Relaxed structures: NiAu2

Films of NiAu2 with (110) faces were cut to different thicknesses. Each has the bulk's composition, and bare surfaces. Indices refer to the conventional cell of the ordered crystal (I4/mmm). On the cubic axes of the simpler crystal in which Ni and Au aren't told apart, (110) is of the type {100}. The in-plane lattice was held at the bulk's, and all atoms relaxed.

NiAu2 (I4/mmm), relaxed in PBEsol:
{"group": "I4/mmm", "cell": {"a": 2.841, "c": 10.981}, "sites": [["Au", "4e", 0, 0, 0.3457], ["Ni", "2a", 0, 0, 0]]}

The (110) surface of NiAu2 (I4/mmm), 4.0 Å film, spin-polarized, relaxed in PBEsol:
6
Lattice="5.8463 -0.0231 0 -1.3664 3.7795 0 0 0 15.001" pbc="T T F"
Au 1.64 0.593 6.439
Au 2.84 3.163 6.439
Ni -0.683 1.89 6.71
Ni 0 0 8.291
Au 3.523 1.274 8.562
Au 0.957 2.483 8.562

The (110) surface of NiAu2 (I4/mmm), 6.0 Å film, relaxed in PBEsol:
9
Lattice="5.8463 -0.0231 0 -1.3664 3.7795 0 0 0 17.0021" pbc="T T F"
Au 1.558 0.563 6.447
Au 2.922 3.193 6.447
Ni -0.683 1.89 6.7
Ni 0 0 8.501
Au 3.482 1.259 8.501
Au 0.998 2.497 8.501
Ni -0.683 1.89 10.302
Au 1.558 0.563 10.555
Au 2.922 3.193 10.555

The (110) surface of NiAu2 (I4/mmm), 8.0 Å film, relaxed in PBEsol:
12
Lattice="5.8463 -0.0231 0 -1.3664 3.7795 0 0 0 19.0031" pbc="T T F"
Au 1.598 0.578 6.464
Au 2.882 3.179 6.464
Ni -0.683 1.89 6.636
Ni 0 0 8.449
Au 3.556 1.285 8.509
Au 0.924 2.471 8.509
Au 1.608 0.581 10.495
Au 2.872 3.175 10.495
Ni -0.683 1.89 10.554
Ni 0 0 12.367
Au 3.565 1.289 12.539
Au 0.915 2.467 12.539

The (110) surface of NiAu2 (I4/mmm), 10.0 Å film, relaxed in PBEsol:
15
Lattice="5.8463 -0.0231 0 -1.3664 3.7795 0 0 0 21.0042" pbc="T T F"
Au 1.591 0.575 6.451
Au 2.889 3.181 6.451
Ni -0.683 1.89 6.653
Ni 0 0 8.446
Au 3.533 1.277 8.508
Au 0.947 2.479 8.508
Au 1.565 0.566 10.502
Ni -0.683 1.89 10.502
Au 2.915 3.191 10.502
Au 3.533 1.277 12.496
Au 0.947 2.479 12.496
Ni 0 0 12.558
Ni -0.683 1.89 14.351
Au 1.591 0.575 14.553
Au 2.889 3.181 14.553
